Relaxed structures: SiS2

In SiS2, every Si atom was replaced by Ge or Sn. Each began in the structure of SiS2, and the atoms and the lattice relaxed within its symmetry.

GeS2 (I-42d), held on the lattice of SiS2, relaxed in LDA:
{"group": "I-42d", "cell": {"a": 5.371, "c": 8.619}, "sites": [["Ge", "4a", 0, 0, 0], ["S", "8d", 0.2436, 0.25, 0.625]]}
